WNbP2Br2 (P-6m2)

WNbP2Br2 was built from WMoP2I2 (P-6m2; itself made from WSe2 by substitution) by replacing I by Br, then replacing Mo by Nb.

VASP relaxed the cell in rev-vdW-DF2, with PBE PAW potentials (P, Br, Nb_sv, W_sv), a 500 eV cutoff, Gaussian smearing of 0.1 eV.

Computing times, on virtual CPUs of a shared server
Method | k-points | One run
rev-vdW-DF2 (VASP) | 15×15×3 | not given
r2SCAN (GPAW) | 15×15×3 | 3.5 min on 4 CPUs
One run is the wall time to compute the 6-atom cell from scratch, at fixed geometry with those k-points, plus any analysis of its bands, orbitals and charges, which differs between methods.

A machine-learned potential finds that this structure, once disturbed, distorts and gains at least 8 meV per atom. The density of states is a broadened average over interpolated bands, and can be 20% or more from the value at the Fermi level itself.

data_WNbP2Br2
_symmetry_space_group_name_H-M 'P-6m2'
_symmetry_Int_Tables_number 187
_cell_length_a 3.27
_cell_length_b 3.27
_cell_length_c 12.534
_cell_angle_alpha 90
_cell_angle_beta 90
_cell_angle_gamma 120
loop_
_atom_site_label
_atom_site_fract_x
_atom_site_fract_y
_atom_site_fract_z
P1 0.6667 0.3333 0.126
Nb1 0.6667 0.3333 0.5
Br1 0.3333 0.6667 0.3505
W1 0.3333 0.6667 0

Method | Volume per atom (Å³) | Density of states at E_F (states/eV per atom)
rev-vdW-DF2 | 19.35 | 0.73

It has no band gap in rev-vdW-DF2, and the states at the Fermi level are mainly W d, Nb d and P p.